Relaxed structures: CoZrP2

The amount of Hf in CoZrP2 was varied, by putting it in place of one Zr atom in cells of 32 and 16 atoms. In each cell the atoms and the lattice relaxed.

Hf substituting for Zr in CoZrP2 (P4/nmm), 12.5% Hf, relaxed in PBE:
{"group": "I4mm", "cell": {"a": 7.199, "c": 17.75}, "sites": [["Co", "8d", 0, 0.2496, 0.5003], ["Co", "8d", 0, 0.2502, 0.0002], ["Hf", "2a", 0, 0, 0.6338], ["P", "2a", 0, 0, 0.4247], ["P", "2a", 0, 0, 0.925], ["P", "4b", 0, 0.5, 0.4249], ["P", "8c", 0.2498, 0.2498, 0.5754], ["P", "8d", 0, 0.2487, 0.7495], ["P", "8d", 0, 0.2492, 0.2499], ["Zr", "2a", 0, 0, 0.1341], ["Zr", "4b", 0, 0.5, 0.1344], ["Zr", "8c", 0.2499, 0.2499, 0.8656]]}

Hf substituting for Zr in CoZrP2 (P4/nmm), 25% Hf, relaxed in PBE:
{"group": "I4mm", "cell": {"a": 5.087, "c": 17.747}, "sites": [["Co", "8c", 0.2497, 0.2497, 0.0005], ["Hf", "2a", 0, 0, 0.1338], ["P", "2a", 0, 0, 0.4255], ["P", "2a", 0, 0, 0.9249], ["P", "4b", 0, 0.5, 0.0754], ["P", "8c", 0.2474, 0.2474, 0.2494], ["Zr", "2a", 0, 0, 0.6348], ["Zr", "4b", 0, 0.5, 0.3653]]}

Hf substituting for Zr in CoZrP2 (P4/nmm), 25% Hf, relaxed in r2SCAN:
{"group": "I4mm", "cell": {"a": 5.058, "c": 17.747}, "sites": [["Co", "8c", 0.2496, 0.2496, 0.5006], ["Hf", "2a", 0, 0, 0.6334], ["P", "2a", 0, 0, 0.426], ["P", "2a", 0, 0, 0.9267], ["P", "4b", 0, 0.5, 0.0745], ["P", "8c", 0.246, 0.246, 0.7492], ["Zr", "2a", 0, 0, 0.135], ["Zr", "4b", 0, 0.5, 0.3654]]}
